Relaxed structures: BaGa

One point defect at a time was put into BaGa: Ga vacancy; Ba vacancy (12-fold site); C interstitial. The perfect cell has 64 atoms. Its lattice was held, and the atoms relaxed.

BaGa (I4/mmm), relaxed in r2SCAN:
{"group": "I4/mmm", "cell": {"a": 7.468, "c": 9.218}, "sites": [["Ba", "4d", 0, 0.5, 0.25], ["Ba", "4e", 0, 0, 0.1821], ["Ga", "8h", 0.1765, 0.1765, 0.5]]}

BaGa (I4/mmm), relaxed in PBEsol:
{"group": "I4/mmm", "cell": {"a": 7.314, "c": 9.058}, "sites": [["Ba", "4d", 0, 0.5, 0.25], ["Ba", "4e", 0, 0, 0.1812], ["Ga", "8h", 0.1803, 0.1803, 0.5]]}

A neutral Ga vacancy in BaGa (I4/mmm), 64-atom cell, relaxed in r2SCAN (doubtful: the cells may differ in a second way, such as a distortion that only some of them made, so their differences needn't come from the stated change):
{"group": "Fmm2", "cell": {"a": 18.436, "b": 21.122, "c": 21.122}, "sites": [["Ba", "8d", 0.0908, 0, 0.497], ["Ba", "8d", 0.0912, 0, 0.0093], ["Ba", "8d", 0.1551, 0, 0.749], ["Ba", "8d", 0.1618, 0, 0.2505], ["Ba", "16e", 0.0909, 0.2469, 0.7501], ["Ba", "16e", 0.1247, 0.1254, 0.3744], ["Ba", "16e", 0.1257, 0.1244, 0.623], ["Ba", "16e", 0.1258, 0.1261, 0.1266], ["Ba", "16e", 0.1268, 0.1255, 0.8751], ["Ba", "16e", 0.1586, 0.2497, 0.9999], ["Ga", "4a", 0, 0, 0.1734], ["Ga", "4a", 0, 0, 0.3269], ["Ga", "4a", 0, 0, 0.6589], ["Ga", "8b", 0.25, 0.25, 0.1566], ["Ga", "8b", 0.25, 0.25, 0.344], ["Ga", "8c", 0, 0.0858, 0.7464], ["Ga", "8c", 0, 0.0966, 0.2503], ["Ga", "8c", 0, 0.1553, 0.9999], ["Ga", "8c", 0, 0.1568, 0.4984], ["Ga", "8c", 0, 0.2487, 0.9172], ["Ga", "8c", 0, 0.2494, 0.5817], ["Ga", "8d", 0.2451, 0, 0.9047], ["Ga", "8d", 0.2488, 0, 0.5965], ["Ga", "16e", 0.2485, 0.1684, 0.2501], ["Ga", "16e", 0.2491, 0.0789, 0.0002]]}

A neutral Ga vacancy in BaGa (I4/mmm), 64-atom cell, relaxed in PBEsol:
{"group": "Fmm2", "cell": {"a": 18.115, "b": 20.687, "c": 20.687}, "sites": [["Ba", "8d", 0.0911, 0, 0.4981], ["Ba", "8d", 0.0914, 0, 0.0079], ["Ba", "8d", 0.1579, 0, 0.7483], ["Ba", "8d", 0.1602, 0, 0.2507], ["Ba", "16e", 0.0905, 0.2478, 0.75], ["Ba", "16e", 0.1248, 0.1252, 0.3749], ["Ba", "16e", 0.1254, 0.1249, 0.6234], ["Ba", "16e", 0.1257, 0.1257, 0.1262], ["Ba", "16e", 0.126, 0.125, 0.8747], ["Ba", "16e", 0.1591, 0.2497, 0], ["Ga", "4a", 0, 0, 0.1657], ["Ga", "4a", 0, 0, 0.3357], ["Ga", "4a", 0, 0, 0.6559], ["Ga", "8b", 0.25, 0.25, 0.1599], ["Ga", "8b", 0.25, 0.25, 0.3411], ["Ga", "8c", 0, 0.0864, 0.7466], ["Ga", "8c", 0, 0.0947, 0.2506], ["Ga", "8c", 0, 0.157, 0.9999], ["Ga", "8c", 0, 0.1589, 0.4989], ["Ga", "8c", 0, 0.249, 0.9108], ["Ga", "8c", 0, 0.2499, 0.5886], ["Ga", "8d", 0.2464, 0, 0.9075], ["Ga", "8d", 0.2489, 0, 0.5934], ["Ga", "16e", 0.2489, 0.0876, 0], ["Ga", "16e", 0.2491, 0.1604, 0.2503]]}

A neutral Ba vacancy (12-fold site) in BaGa (I4/mmm), 64-atom cell, relaxed in r2SCAN:
{"group": "I-4m2", "cell": {"a": 14.935, "c": 18.436}, "sites": [["Ba", "2b", 0, 0, 0.5], ["Ba", "2c", 0, 0.5, 0.25], ["Ba", "2d", 0, 0.5, 0.75], ["Ba", "4e", 0, 0, 0.2476], ["Ba", "4f", 0, 0.5, 0.5061], ["Ba", "8g", 0.249, 0.249, 0.5], ["Ba", "8h", 0.25, 0.25, 0.75], ["Ba", "8i", 0, 0.2163, 0.9684], ["Ba", "8i", 0, 0.2507, 0.4676], ["Ba", "8i", 0, 0.2521, 0.785], ["Ba", "8i", 0, 0.2524, 0.2873], ["Ga", "16j", 0.0867, 0.3383, 0.1226], ["Ga", "16j", 0.0879, 0.1629, 0.132], ["Ga", "16j", 0.0886, 0.3374, 0.6267], ["Ga", "16j", 0.0886, 0.1612, 0.6249]]}

A neutral Ba vacancy (12-fold site) in BaGa (I4/mmm), 64-atom cell, relaxed in PBEsol:
{"group": "I-4m2", "cell": {"a": 14.628, "c": 18.115}, "sites": [["Ba", "2b", 0, 0, 0.5], ["Ba", "2c", 0, 0.5, 0.25], ["Ba", "2d", 0, 0.5, 0.75], ["Ba", "4e", 0, 0, 0.2481], ["Ba", "4f", 0, 0.5, 0.5058], ["Ba", "8g", 0.2489, 0.2489, 0.5], ["Ba", "8h", 0.2497, 0.2504, 0.25], ["Ba", "8i", 0, 0.2191, 0.9678], ["Ba", "8i", 0, 0.2509, 0.467], ["Ba", "8i", 0, 0.2524, 0.7852], ["Ba", "8i", 0, 0.2527, 0.2874], ["Ga", "16j", 0.0886, 0.3403, 0.1223], ["Ga", "16j", 0.0896, 0.1608, 0.1314], ["Ga", "16j", 0.0904, 0.1594, 0.6249], ["Ga", "16j", 0.0906, 0.3396, 0.6264]]}

A neutral C interstitial in BaGa (I4/mmm), 64-atom cell, relaxed in r2SCAN:
{"group": "I4/mmm", "cell": {"a": 14.935, "c": 18.436}, "sites": [["Ba", "4e", 0, 0, 0.159], ["Ba", "4e", 0, 0, 0.3417], ["Ba", "8g", 0, 0.5, 0.1583], ["Ba", "16m", 0.249, 0.249, 0.4087], ["Ba", "16n", 0, 0.2495, 0.1244], ["Ba", "16n", 0, 0.2527, 0.3695], ["C", "2b", 0, 0, 0.5], ["Ga", "8h", 0.0883, 0.0883, 0], ["Ga", "8h", 0.0954, 0.0954, 0.5], ["Ga", "16k", 0.1642, 0.3358, 0.25], ["Ga", "16l", 0.0886, 0.4114, 0], ["Ga", "16m", 0.1593, 0.1593, 0.2495]]}

A neutral C interstitial in BaGa (I4/mmm), 64-atom cell, relaxed in PBEsol:
{"group": "I4/mmm", "cell": {"a": 14.628, "c": 18.115}, "sites": [["Ba", "4e", 0, 0, 0.1591], ["Ba", "4e", 0, 0, 0.3416], ["Ba", "8g", 0, 0.5, 0.159], ["Ba", "16m", 0.2493, 0.2493, 0.4091], ["Ba", "16n", 0, 0.2496, 0.1248], ["Ba", "16n", 0, 0.2525, 0.3708], ["C", "2b", 0, 0, 0.5], ["Ga", "8h", 0.0902, 0.0902, 0], ["Ga", "8h", 0.0977, 0.0977, 0.5], ["Ga", "16k", 0.1614, 0.3386, 0.25], ["Ga", "16l", 0.0903, 0.4094, 0], ["Ga", "16m", 0.1583, 0.1583, 0.2495]]}
